Relaxed structures from a DFT study of Cl on Ge's site in Ge (Fd-3m)

They can include metastable forms and reference structures, such as a clean host or a free molecule. Learned potentials proposed many of the starting structures, and made any amorphous part.

A periodic cell (ClGe53, charge +1), relaxed in r2SCAN with forces of up to 0.12 eV/Å left:
54
Lattice="8.5147 -8.5147 0 8.5147 0 8.5147 0 -8.5147 8.5147" pbc="T T T"
Ge 4.968 -3.549 2.153
Ge 7.654 -6.2 2.28
Ge 2.308 -0.866 2.278
Ge 9.203 -10.666 3.563
Ge 6.367 -7.823 3.562
Ge 3.541 -4.975 3.554
Ge 7.804 -9.225 4.971
Ge 4.961 -6.372 4.978
Ge 10.633 -6.396 4.962
Ge 2.143 -3.555 4.977
Ge 7.795 -3.52 4.974
Ge 4.988 -0.718 4.969
Ge 9.178 -13.475 6.373
Ge 6.381 -10.648 6.388
Ge 12.068 -10.634 6.388
Ge 3.554 -7.848 6.377
Ge 9.221 -7.808 6.39
Ge 6.394 -4.96 6.389
Ge 2.275 -6.236 7.692
Ge 7.796 -12.053 7.811
Ge 4.976 -9.233 7.811
Ge 10.644 -9.222 7.795
Ge 7.807 -6.385 7.795
Ge 13.462 -6.397 7.797
Ge 10.634 -3.569 7.797
Ge 4.984 -3.53 7.783
Ge 7.777 -0.737 7.768
Ge 6.348 -13.466 9.206
Ge 3.566 -10.683 9.206
Ge 9.224 -10.634 9.221
Ge 14.91 -10.634 9.232
Ge 6.395 -7.805 9.221
Ge 12.055 -7.809 9.231
Ge 9.22 -4.974 9.23
Ge 12.114 -13.428 9.257
Cl 9.541 -16.001 9.482
Ge 10.641 -12.041 10.635
Ge 7.808 -9.221 10.632
Ge 13.472 -9.228 10.633
Ge 4.986 -6.389 10.634
Ge 10.64 -6.389 10.637
Ge 7.799 -3.559 10.633
Ge 12.099 -16.301 12.088
Ge 14.899 -13.479 12.074
Ge 9.244 -13.439 12.094
Ge 6.397 -10.631 12.061
Ge 12.066 -10.642 12.073
Ge 9.223 -7.805 12.06
Ge 13.476 -12.067 13.481
Ge 10.629 -9.233 13.466
Ge 7.792 -6.402 13.466
Ge 14.906 -16.315 14.92
Ge 12.056 -13.49 14.896
Ge 9.236 -10.635 14.922

A periodic cell (ClGe53, charge -1), relaxed in r2SCAN with forces of up to 0.12 eV/Å left:
54
Lattice="8.5147 -8.5147 0 8.5147 0 8.5147 0 -8.5147 8.5147" pbc="T T T"
Cl 9.259 -7.764 2.111
Ge 4.961 -3.542 2.142
Ge 7.538 -6.121 2.382
Ge 2.382 -0.964 2.389
Ge 3.525 -4.976 3.545
Ge 9.206 -10.753 3.602
Ge 6.263 -7.808 3.597
Ge 7.806 -9.208 4.917
Ge 10.63 -6.384 4.915
Ge 4.886 -6.377 5.02
Ge 2.123 -3.618 5.022
Ge 7.792 -3.461 5.029
Ge 5.039 -0.708 5.026
Ge 6.375 -10.638 6.318
Ge 9.201 -13.57 6.394
Ge 12.079 -10.662 6.386
Ge 3.445 -7.815 6.389
Ge 9.22 -7.795 6.355
Ge 6.353 -4.936 6.388
Ge 7.81 -12.049 7.731
Ge 4.963 -9.206 7.732
Ge 13.471 -6.384 7.731
Ge 10.626 -3.541 7.736
Ge 10.642 -9.22 7.759
Ge 7.795 -6.373 7.76
Ge 1.731 -6.773 7.859
Ge 4.956 -3.543 7.864
Ge 11.89 -13.639 9.045
Ge 15.056 -10.47 9.04
Ge 6.337 -13.427 9.153
Ge 3.588 -10.68 9.157
Ge 9.208 -10.637 9.187
Ge 6.377 -7.808 9.186
Ge 12.059 -7.784 9.186
Ge 9.227 -4.955 9.188
Ge 10.637 -12.101 10.537
Ge 13.516 -9.219 10.538
Ge 4.915 -6.378 10.539
Ge 7.793 -3.494 10.537
Ge 7.801 -9.213 10.604
Ge 10.631 -6.382 10.604
Ge 14.871 -13.452 11.939
Ge 12.073 -10.656 11.941
Ge 9.215 -7.796 12.04
Ge 12.179 -16.306 12.121
Ge 9.224 -13.353 12.12
Ge 6.396 -10.619 12.06
Ge 13.472 -12.054 13.388
Ge 10.671 -9.257 13.381
Ge 7.756 -6.338 13.381
Ge 12.057 -13.467 14.835
Ge 14.99 -16.297 14.911
Ge 9.229 -10.536 14.917
Ge 8.188 -8.82 16.382

A periodic cell (ClGe53, charge -3), relaxed in r2SCAN with forces of up to 0.22 eV/Å left:
54
Lattice="8.5147 -8.5147 0 8.5147 0 8.5147 0 -8.5147 8.5147" pbc="T T T"
Ge 2.167 -0.753 1.82
Cl 8.934 -7.505 2.157
Ge 5.141 -3.746 2.196
Ge 7.286 -5.886 2.545
Ge 9.321 -10.615 3.44
Ge 3.536 -5.013 3.6
Ge 6.174 -7.781 3.663
Ge 7.817 -9.213 4.836
Ge 10.615 -6.415 4.834
Ge 2.095 -3.555 4.948
Ge 4.963 -0.695 4.947
Ge 4.808 -6.443 5.148
Ge 7.836 -3.406 5.152
Ge 6.42 -10.647 6.281
Ge 9.206 -7.802 6.323
Ge 9.304 -13.609 6.377
Ge 12.092 -10.689 6.368
Ge 6.343 -4.946 6.428
Ge 3.421 -7.88 6.522
Ge 7.868 -12.078 7.656
Ge 10.642 -9.235 7.73
Ge 13.488 -6.462 7.657
Ge 4.965 -9.334 7.774
Ge 7.796 -6.402 7.785
Ge 10.726 -3.578 7.77
Ge 4.949 -3.55 7.903
Ge 1.736 -6.813 7.994
Ge 8.22 -0.324 8.009
Ge 6.432 -13.536 9.02
Ge 11.908 -13.655 9.052
Ge 15.059 -10.501 9.05
Ge 9.218 -10.664 9.174
Ge 6.359 -7.847 9.192
Ge 12.07 -7.81 9.176
Ge 9.242 -4.965 9.194
Ge 3.702 -10.832 9.311
Ge 10.638 -12.127 10.552
Ge 7.803 -9.249 10.618
Ge 13.528 -9.234 10.554
Ge 4.901 -6.408 10.568
Ge 10.647 -6.405 10.619
Ge 7.815 -3.494 10.566
Ge 14.909 -13.501 11.929
Ge 12.026 -16.428 11.958
Ge 12.074 -10.672 11.966
Ge 6.41 -10.656 12.109
Ge 9.232 -7.834 12.063
Ge 9.18 -13.285 12.182
Ge 13.501 -12.099 13.38
Ge 10.678 -9.286 13.448
Ge 7.777 -6.376 13.422
Ge 12.053 -13.534 14.795
Ge 15.013 -16.416 14.896
Ge 9.269 -10.537 15.051

A periodic cell (ClGe53, charge -2, net moment 1 μB), relaxed in r2SCAN with forces of up to 0.13 eV/Å left:
54
Lattice="8.5147 -8.5147 0 8.5147 0 8.5147 0 -8.5147 8.5147" pbc="T T T"
Cl 9.245 -7.776 2.11
Ge 4.959 -3.536 2.127
Ge 7.533 -6.107 2.338
Ge 2.393 -0.972 2.345
Ge 9.229 -10.751 3.595
Ge 6.265 -7.781 3.588
Ge 3.532 -4.967 3.55
Ge 7.808 -9.205 4.886
Ge 10.625 -6.389 4.886
Ge 4.882 -6.389 5.025
Ge 2.11 -3.62 5.03
Ge 7.805 -3.456 5.037
Ge 5.044 -0.692 5.038
Ge 6.385 -10.631 6.305
Ge 9.219 -7.798 6.343
Ge 9.221 -13.583 6.41
Ge 12.086 -10.669 6.387
Ge 3.432 -7.795 6.403
Ge 6.345 -4.93 6.389
Ge 7.81 -12.054 7.722
Ge 4.959 -9.207 7.72
Ge 13.476 -6.382 7.725
Ge 10.626 -3.54 7.724
Ge 10.643 -9.221 7.755
Ge 7.793 -6.373 7.755
Ge 1.724 -6.778 7.915
Ge 4.954 -3.546 7.885
Ge 8.2 -0.295 7.934
Ge 11.888 -13.642 9.04
Ge 15.058 -10.47 9.034
Ge 6.333 -13.42 9.149
Ge 3.587 -10.68 9.146
Ge 9.208 -10.641 9.184
Ge 6.373 -7.808 9.183
Ge 12.062 -7.784 9.184
Ge 9.228 -4.953 9.186
Ge 10.634 -12.106 10.544
Ge 13.524 -9.214 10.543
Ge 4.908 -6.383 10.545
Ge 7.798 -3.489 10.544
Ge 7.796 -9.218 10.605
Ge 10.637 -6.377 10.606
Ge 14.877 -13.459 11.94
Ge 12.071 -10.65 11.941
Ge 9.216 -7.798 12.038
Ge 12.176 -16.331 12.114
Ge 9.201 -13.355 12.114
Ge 6.39 -10.623 12.07
Ge 13.474 -12.055 13.385
Ge 10.666 -9.254 13.396
Ge 7.762 -6.344 13.395
Ge 12.05 -13.478 14.822
Ge 15.006 -16.313 14.933
Ge 9.209 -10.522 14.937

A periodic cell (ClGe53, net moment 1 μB), relaxed in r2SCAN with forces of up to 0.11 eV/Å left:
54
Lattice="8.5147 -8.5147 0 8.5147 0 8.5147 0 -8.5147 8.5147" pbc="T T T"
Ge 4.952 -3.566 2.144
Ge 7.626 -6.186 2.29
Ge 2.316 -0.892 2.282
Ge 9.193 -10.69 3.548
Ge 6.345 -7.836 3.549
Ge 3.525 -4.991 3.554
Ge 10.624 -6.407 4.928
Ge 7.797 -9.235 4.952
Ge 4.944 -6.385 4.983
Ge 2.132 -3.572 4.983
Ge 7.807 -3.504 4.988
Ge 5.007 -0.709 4.981
Ge 9.158 -13.498 6.372
Ge 6.366 -10.659 6.365
Ge 12.071 -10.641 6.376
Ge 3.524 -7.864 6.377
Ge 9.217 -7.814 6.372
Ge 6.388 -4.96 6.378
Ge 2.239 -6.265 7.704
Ge 7.785 -12.054 7.798
Ge 4.968 -9.244 7.799
Ge 10.639 -9.229 7.782
Ge 7.8 -6.393 7.783
Ge 13.454 -6.426 7.757
Ge 10.606 -3.578 7.758
Ge 5.017 -3.497 7.784
Ge 8.001 -0.512 7.937
Ge 14.979 -10.569 9.149
Ge 6.322 -13.479 9.174
Ge 12.132 -13.411 9.198
Ge 3.551 -10.711 9.178
Ge 9.219 -10.642 9.213
Ge 6.386 -7.814 9.213
Ge 12.049 -7.811 9.225
Ge 9.219 -4.984 9.224
Cl 9.731 -15.794 9.862
Ge 10.649 -12.055 10.613
Ge 7.799 -9.231 10.63
Ge 13.482 -9.249 10.595
Ge 4.97 -6.385 10.611
Ge 10.623 -6.409 10.64
Ge 7.78 -3.552 10.594
Ge 14.898 -13.484 12.046
Ge 12.124 -16.318 12.094
Ge 9.233 -13.412 12.101
Ge 6.383 -10.647 12.061
Ge 12.063 -10.641 12.05
Ge 9.209 -7.82 12.077
Ge 13.463 -12.081 13.454
Ge 10.607 -9.275 13.474
Ge 7.751 -6.421 13.471
Ge 12.04 -13.506 14.872
Ge 14.934 -16.382 14.958
Ge 9.164 -10.609 14.965

A periodic cell (ClGe53, charge +1), relaxed in r2SCAN with forces of up to 0.11 eV/Å left:
54
Lattice="8.5147 -8.5147 0 8.5147 0 8.5147 0 -8.5147 8.5147" pbc="T T T"
Ge 4.961 -3.532 2.143
Ge 2.251 -0.826 2.239
Ge 7.639 -6.21 2.273
Ge 3.534 -4.959 3.541
Ge 9.198 -10.643 3.556
Ge 6.355 -7.812 3.564
Ge 7.789 -9.219 4.97
Ge 4.949 -6.361 4.966
Ge 10.627 -6.382 4.968
Ge 2.135 -3.534 4.955
Ge 7.78 -3.514 4.966
Ge 4.97 -0.708 4.961
Ge 9.171 -13.438 6.34
Ge 6.367 -10.638 6.388
Ge 12.053 -10.626 6.383
Ge 3.553 -7.834 6.356
Ge 9.206 -7.796 6.385
Ge 6.379 -4.952 6.385
Ge 2.244 -6.232 7.639
Ge 7.69 -0.802 7.671
Ge 7.786 -12.045 7.801
Ge 4.957 -9.224 7.804
Ge 10.629 -9.212 7.789
Ge 7.793 -6.375 7.792
Ge 13.459 -6.379 7.805
Ge 10.635 -3.551 7.806
Ge 4.957 -3.532 7.784
Cl 9.382 -16.071 9.126
Ge 6.353 -13.455 9.211
Ge 3.548 -10.654 9.217
Ge 9.212 -10.629 9.212
Ge 6.373 -7.793 9.212
Ge 12.042 -7.799 9.22
Ge 9.209 -4.963 9.221
Ge 12.072 -13.445 9.255
Ge 14.884 -10.635 9.253
Ge 10.616 -12.041 10.635
Ge 7.793 -9.211 10.616
Ge 13.453 -9.209 10.638
Ge 4.96 -6.388 10.635
Ge 10.634 -6.374 10.628
Ge 7.797 -3.55 10.638
Ge 9.211 -7.795 12.04
Ge 12.062 -16.303 12.076
Ge 14.878 -13.47 12.061
Ge 9.223 -13.449 12.086
Ge 6.386 -10.617 12.053
Ge 12.051 -10.644 12.066
Ge 10.623 -9.214 13.447
Ge 7.791 -6.382 13.445
Ge 13.467 -12.058 13.48
Ge 14.882 -16.281 14.888
Ge 12.05 -13.476 14.902
Ge 9.246 -10.64 14.894

A periodic cell (ClGe53, charge +1), relaxed in r2SCAN with forces of up to 0.10 eV/Å left:
54
Lattice="8.5147 -8.5147 0 8.5147 0 8.5147 0 -8.5147 8.5147" pbc="T T T"
Ge 4.974 -3.522 2.129
Ge 2.241 -0.784 2.212
Ge 7.674 -6.206 2.25
Ge 9.227 -10.626 3.543
Ge 6.379 -7.792 3.55
Ge 3.548 -4.954 3.522
Ge 2.147 -3.536 4.941
Ge 4.978 -0.707 4.948
Ge 7.812 -9.203 4.955
Ge 4.96 -6.352 4.951
Ge 10.652 -6.366 4.963
Ge 7.792 -3.514 4.954
Ge 9.178 -13.43 6.327
Ge 3.567 -7.826 6.345
Ge 6.386 -10.619 6.371
Ge 12.062 -10.624 6.37
Ge 9.225 -7.781 6.374
Ge 6.386 -4.945 6.375
Ge 2.236 -6.239 7.616
Ge 7.686 -0.806 7.596
Ge 7.801 -12.029 7.788
Ge 4.974 -9.213 7.795
Ge 10.644 -9.204 7.775
Ge 7.804 -6.366 7.78
Ge 13.482 -6.359 7.791
Ge 4.96 -3.531 7.778
Ge 10.659 -3.529 7.798
Cl 9.159 -16.21 8.953
Ge 6.378 -13.441 9.202
Ge 3.558 -10.625 9.218
Ge 9.228 -10.616 9.203
Ge 14.901 -10.622 9.237
Ge 6.386 -7.779 9.204
Ge 12.061 -7.784 9.197
Ge 9.223 -4.946 9.199
Ge 12.059 -13.458 9.255
Ge 10.63 -12.025 10.63
Ge 7.804 -9.201 10.604
Ge 13.476 -9.185 10.619
Ge 4.971 -6.381 10.632
Ge 10.649 -6.359 10.601
Ge 7.823 -3.529 10.623
Ge 14.894 -13.446 12.038
Ge 6.401 -10.612 12.04
Ge 12.076 -10.623 12.045
Ge 9.228 -7.779 12.013
Ge 12.074 -16.299 12.069
Ge 9.244 -13.442 12.079
Ge 10.642 -9.196 13.42
Ge 7.806 -6.365 13.414
Ge 13.484 -12.039 13.464
Ge 14.88 -16.257 14.843
Ge 12.072 -13.455 14.892
Ge 9.276 -10.643 14.855

A periodic cell (ClGe53, charge -1), relaxed in r2SCAN with forces of up to 0.16 eV/Å left:
54
Lattice="8.5147 -8.5147 0 8.5147 0 8.5147 0 -8.5147 8.5147" pbc="T T T"
Cl 9.393 -7.642 2.117
Ge 4.977 -3.535 2.149
Ge 7.555 -6.123 2.383
Ge 2.393 -0.958 2.388
Ge 3.541 -4.973 3.543
Ge 9.213 -10.748 3.587
Ge 6.282 -7.816 3.583
Ge 7.823 -9.206 4.912
Ge 10.649 -6.381 4.933
Ge 4.908 -6.378 5.009
Ge 2.137 -3.608 5.012
Ge 7.805 -3.455 5.048
Ge 5.061 -0.708 5.048
Ge 6.391 -10.639 6.311
Ge 9.213 -13.562 6.386
Ge 12.09 -10.666 6.393
Ge 3.467 -7.818 6.38
Ge 9.232 -7.798 6.36
Ge 6.363 -4.941 6.392
Ge 7.825 -12.044 7.728
Ge 4.984 -9.205 7.728
Ge 13.489 -6.383 7.745
Ge 10.641 -3.537 7.748
Ge 10.654 -9.223 7.765
Ge 1.742 -6.776 7.846
Ge 7.806 -6.377 7.765
Ge 4.954 -3.562 7.868
Ge 15.059 -10.483 9.037
Ge 11.893 -13.652 9.052
Ge 6.355 -13.418 9.157
Ge 3.609 -10.672 9.158
Ge 9.222 -10.641 9.194
Ge 6.388 -7.809 9.193
Ge 12.072 -7.787 9.191
Ge 9.239 -4.957 9.193
Ge 10.642 -12.112 10.546
Ge 13.523 -9.232 10.539
Ge 4.919 -6.388 10.547
Ge 7.797 -3.503 10.539
Ge 7.813 -9.217 10.611
Ge 10.645 -6.383 10.608
Ge 14.88 -13.461 11.943
Ge 12.082 -10.666 11.943
Ge 9.23 -7.799 12.044
Ge 12.197 -16.312 12.144
Ge 9.232 -13.352 12.143
Ge 6.41 -10.619 12.076
Ge 13.484 -12.06 13.391
Ge 10.683 -9.264 13.385
Ge 7.768 -6.344 13.385
Ge 15.012 -16.296 14.93
Ge 12.073 -13.464 14.851
Ge 9.243 -10.529 14.934
Ge 8.204 -8.819 16.408

A periodic cell (ClGe53, charge -3), relaxed in r2SCAN with forces of up to 0.12 eV/Å left:
54
Lattice="8.5147 -8.5147 0 8.5147 0 8.5147 0 -8.5147 8.5147" pbc="T T T"
Ge 4.725 -3.28 2.166
Ge 7.339 -5.887 2.537
Ge 9.584 -10.395 3.372
Ge 6.394 -7.837 3.643
Ge 3.548 -4.932 3.624
Ge 7.967 -9.253 4.899
Ge 10.705 -6.502 4.91
Ge 4.988 -6.388 5.011
Ge 2.082 -3.547 5.019
Ge 7.818 -3.547 5.01
Ge 5 -0.625 5.033
Ge 6.531 -10.679 6.34
Ge 12.146 -10.697 6.407
Ge 3.675 -7.869 6.388
Ge 9.262 -7.811 6.427
Ge 9.385 -13.633 6.522
Ge 6.426 -4.99 6.466
Ge 7.878 -12.129 7.82
Ge 5.072 -9.32 7.773
Ge 10.71 -9.261 7.811
Ge 13.576 -6.422 7.833
Ge 10.753 -3.632 7.771
Ge 7.853 -6.416 7.882
Ge 5.01 -3.569 7.898
Ge 2.229 -6.725 7.952
Ge 8.168 -0.783 7.953
Cl 8.158 -15.23 9.189
Ge 12.138 -13.628 9.245
Ge 15.068 -10.692 9.245
Ge 3.336 -10.422 9.186
Ge 6.121 -13.182 9.27
Ge 9.271 -10.672 9.253
Ge 6.394 -7.846 9.272
Ge 12.118 -7.825 9.258
Ge 9.283 -4.954 9.271
Ge 1.588 -8.66 9.697
Ge 10.711 -12.137 10.617
Ge 13.586 -9.262 10.623
Ge 7.842 -9.256 10.682
Ge 10.695 -6.4 10.682
Ge 4.952 -6.509 10.783
Ge 7.954 -3.507 10.778
Ge 11.847 -16.631 11.913
Ge 15.008 -13.558 12.059
Ge 12.157 -10.708 12.051
Ge 6.369 -10.612 12.145
Ge 9.29 -7.85 12.122
Ge 9.282 -13.45 12.16
Ge 13.588 -12.135 13.472
Ge 10.74 -9.301 13.49
Ge 7.879 -6.429 13.566
Ge 12.137 -13.589 14.863
Ge 9.302 -10.749 14.902
Ge 15.085 -16.436 15.051

A periodic cell (ClGe127, charge -1), relaxed in r2SCAN:
128
Lattice="11.353 -11.353 0 11.353 0 11.353 0 -11.353 11.353" pbc="T T T"
Cl 12.097 -10.613 2.089
Ge 7.805 -6.384 2.148
Ge 4.967 -3.547 2.148
Ge 10.386 -8.967 2.416
Ge 2.386 -0.967 2.419
Ge 12.055 -13.587 3.638
Ge 9.12 -10.651 3.636
Ge 6.378 -7.804 3.57
Ge 3.549 -4.976 3.569
Ge 10.652 -12.055 4.977
Ge 7.745 -9.21 5.043
Ge 13.477 -9.231 4.978
Ge 4.966 -6.387 4.986
Ge 10.627 -6.321 5.047
Ge 2.145 -3.608 5.044
Ge 7.807 -3.547 4.987
Ge 5.034 -0.726 5.048
Ge 12.055 -16.359 6.438
Ge 9.221 -13.485 6.381
Ge 14.918 -13.499 6.427
Ge 6.348 -10.652 6.438
Ge 12.064 -10.643 6.408
Ge 3.54 -7.813 6.402
Ge 9.207 -7.789 6.427
Ge 6.386 -4.967 6.412
Ge 10.636 -14.9 7.806
Ge 7.806 -12.071 7.807
Ge 13.487 -12.067 7.816
Ge 4.93 -9.239 7.839
Ge 10.639 -9.22 7.816
Ge 16.321 -9.214 7.809
Ge 2.115 -6.423 7.839
Ge 13.491 -6.385 7.809
Ge 10.655 -3.509 7.843
Ge 7.845 -0.697 7.843
Ge 7.791 -6.375 7.855
Ge 4.979 -3.561 7.856
Ge 12.086 -19.231 9.234
Ge 9.22 -16.329 9.223
Ge 6.377 -13.486 9.224
Ge 12.059 -13.487 9.233
Ge 3.475 -10.621 9.232
Ge 9.22 -10.647 9.234
Ge 14.906 -10.639 9.233
Ge 12.066 -7.802 9.233
Ge 9.225 -4.934 9.25
Ge 14.899 -16.357 9.25
Ge 17.773 -13.481 9.25
Ge 6.349 -7.808 9.25
Ge 10.677 -17.747 10.605
Ge 7.795 -14.912 10.643
Ge 13.482 -14.91 10.643
Ge 10.64 -12.067 10.648
Ge 16.329 -12.061 10.644
Ge 4.958 -12.028 10.605
Ge 19.168 -9.256 10.606
Ge 7.797 -9.224 10.644
Ge 13.487 -9.22 10.649
Ge 10.645 -6.378 10.644
Ge 16.33 -6.375 10.644
Ge 13.449 -3.539 10.607
Ge 1.782 -9.572 10.704
Ge 4.903 -6.45 10.707
Ge 7.864 -3.489 10.703
Ge 10.989 -0.361 10.713
Ge 14.724 -19.336 11.956
Ge 9.194 -19.126 12.005
Ge 17.737 -16.321 12.04
Ge 3.578 -13.511 12.005
Ge 20.749 -13.309 11.951
Ge 6.385 -16.32 12.087
Ge 12.057 -16.329 12.069
Ge 9.215 -13.492 12.066
Ge 14.903 -13.484 12.064
Ge 6.377 -10.65 12.069
Ge 12.062 -10.643 12.069
Ge 17.749 -10.637 12.069
Ge 9.222 -7.803 12.065
Ge 14.91 -7.796 12.067
Ge 12.068 -4.957 12.069
Ge 13.491 -17.78 13.436
Ge 19.199 -12.073 13.436
Ge 4.926 -9.217 13.436
Ge 10.633 -3.506 13.434
Ge 10.639 -14.905 13.481
Ge 16.328 -14.907 13.473
Ge 7.802 -12.067 13.482
Ge 13.484 -12.064 13.482
Ge 10.642 -9.222 13.482
Ge 16.325 -9.221 13.482
Ge 7.797 -6.378 13.473
Ge 13.485 -6.382 13.481
Ge 17.717 -19.17 14.871
Ge 9.223 -16.311 14.923
Ge 14.891 -16.341 14.871
Ge 20.587 -16.299 14.87
Ge 6.396 -13.484 14.924
Ge 12.059 -13.486 14.902
Ge 17.76 -13.47 14.873
Ge 9.221 -10.648 14.903
Ge 14.904 -10.639 14.903
Ge 12.065 -7.801 14.903
Ge 15.011 -21.993 14.996
Ge 12.068 -19.051 14.994
Ge 16.317 -17.742 16.297
Ge 13.482 -14.921 16.3
Ge 19.161 -14.898 16.297
Ge 10.648 -12.058 16.322
Ge 16.339 -12.062 16.301
Ge 7.785 -9.225 16.301
Ge 13.476 -9.229 16.322
Ge 10.643 -6.366 16.301
Ge 14.904 -19.154 17.738
Ge 20.567 -19.149 17.696
Ge 17.739 -16.32 17.721
Ge 14.911 -13.492 17.697
Ge 17.781 -21.988 17.797
Ge 12.071 -16.278 17.796
Ge 9.232 -13.474 17.756
Ge 12.062 -10.644 17.751
Ge 19.158 -17.739 19.134
Ge 16.321 -14.901 19.135
Ge 13.51 -12.092 19.126
Ge 10.616 -9.196 19.125
Ge 20.653 -22.019 20.59
Ge 17.748 -19.152 20.578
Ge 14.905 -16.31 20.577
Ge 12.039 -13.406 20.593

A periodic cell (ClGe127, charge -3), relaxed in r2SCAN:
128
Lattice="11.353 -11.353 0 11.353 0 11.353 0 -11.353 11.353" pbc="T T T"
Ge 2.191 -0.762 1.846
Cl 11.759 -10.322 2.052
Ge 7.848 -6.432 2.142
Ge 5.043 -3.625 2.147
Ge 10.211 -8.794 2.576
Ge 12.175 -13.438 3.462
Ge 6.375 -7.802 3.582
Ge 3.546 -4.966 3.572
Ge 9.041 -10.612 3.707
Ge 10.682 -12.048 4.889
Ge 13.463 -9.265 4.89
Ge 4.954 -6.384 4.992
Ge 2.11 -3.53 4.961
Ge 7.8 -3.539 4.992
Ge 4.952 -0.693 4.966
Ge 7.675 -9.215 5.117
Ge 10.63 -6.257 5.12
Ge 9.268 -13.466 6.339
Ge 12.086 -16.332 6.391
Ge 14.914 -13.497 6.393
Ge 12.057 -10.641 6.373
Ge 3.547 -7.817 6.422
Ge 9.193 -7.779 6.443
Ge 6.382 -4.967 6.42
Ge 6.31 -10.662 6.495
Ge 10.651 -14.903 7.782
Ge 7.828 -12.092 7.79
Ge 13.484 -12.065 7.79
Ge 10.643 -9.226 7.807
Ge 16.32 -9.232 7.785
Ge 2.103 -6.419 7.834
Ge 13.507 -6.413 7.791
Ge 4.966 -3.551 7.843
Ge 7.838 -0.689 7.833
Ge 4.9 -9.258 7.892
Ge 7.784 -6.372 7.875
Ge 10.669 -3.482 7.896
Ge 14.905 -16.36 9.246
Ge 9.246 -16.336 9.214
Ge 6.414 -13.507 9.216
Ge 12.067 -13.487 9.223
Ge 17.775 -13.489 9.244
Ge 14.905 -10.651 9.225
Ge 9.218 -10.649 9.228
Ge 12.065 -7.803 9.229
Ge 12.148 -19.274 9.282
Ge 3.476 -10.652 9.299
Ge 6.344 -7.808 9.272
Ge 9.22 -4.931 9.271
Ge 10.7 -17.769 10.587
Ge 7.817 -14.936 10.64
Ge 13.484 -14.916 10.64
Ge 4.978 -12.101 10.611
Ge 10.642 -12.071 10.643
Ge 16.335 -12.067 10.642
Ge 19.188 -9.281 10.589
Ge 13.489 -9.226 10.644
Ge 16.352 -6.401 10.64
Ge 13.518 -3.565 10.61
Ge 7.792 -9.238 10.654
Ge 4.898 -6.445 10.725
Ge 10.652 -6.377 10.654
Ge 7.858 -3.485 10.723
Ge 1.814 -9.633 10.821
Ge 11.046 -0.389 10.83
Ge 14.746 -19.338 11.965
Ge 9.214 -19.147 11.991
Ge 17.74 -16.324 12.046
Ge 20.752 -13.329 11.961
Ge 6.436 -16.374 12.098
Ge 12.061 -16.34 12.066
Ge 3.681 -13.622 12.053
Ge 9.222 -13.498 12.07
Ge 14.909 -13.493 12.066
Ge 6.36 -10.663 12.067
Ge 12.068 -10.651 12.072
Ge 17.758 -10.643 12.066
Ge 9.224 -7.809 12.066
Ge 14.914 -7.805 12.07
Ge 12.079 -4.945 12.066
Ge 13.479 -17.797 13.447
Ge 19.214 -12.061 13.448
Ge 10.645 -14.916 13.486
Ge 16.332 -14.913 13.488
Ge 7.797 -12.073 13.479
Ge 13.49 -12.074 13.489
Ge 4.907 -9.245 13.463
Ge 10.646 -9.228 13.488
Ge 16.331 -9.229 13.486
Ge 7.801 -6.384 13.48
Ge 13.489 -6.38 13.479
Ge 10.664 -3.488 13.46
Ge 14.86 -22.109 14.821
Ge 17.721 -19.189 14.866
Ge 14.889 -16.355 14.882
Ge 9.218 -16.313 14.935
Ge 20.608 -16.303 14.863
Ge 6.383 -13.483 14.925
Ge 12.062 -13.493 14.916
Ge 17.773 -13.469 14.884
Ge 9.223 -10.658 14.907
Ge 14.907 -10.645 14.916
Ge 12.075 -7.806 14.909
Ge 12.027 -18.977 15.063
Ge 16.323 -17.763 16.3
Ge 13.489 -14.926 16.319
Ge 19.181 -14.907 16.298
Ge 10.65 -12.065 16.335
Ge 16.338 -12.073 16.319
Ge 7.794 -9.23 16.31
Ge 13.48 -9.234 16.338
Ge 10.646 -6.376 16.31
Ge 17.751 -22.02 17.749
Ge 14.883 -19.204 17.693
Ge 20.591 -19.175 17.722
Ge 17.754 -16.335 17.717
Ge 14.914 -13.501 17.727
Ge 9.234 -13.485 17.772
Ge 12.069 -10.654 17.776
Ge 12.075 -16.245 17.853
Ge 19.172 -17.753 19.138
Ge 16.34 -14.923 19.14
Ge 13.51 -12.101 19.161
Ge 10.633 -9.217 19.176
Ge 20.689 -22.084 20.636
Ge 17.755 -19.18 20.567
Ge 14.924 -16.352 20.568
Ge 12.059 -13.413 20.663
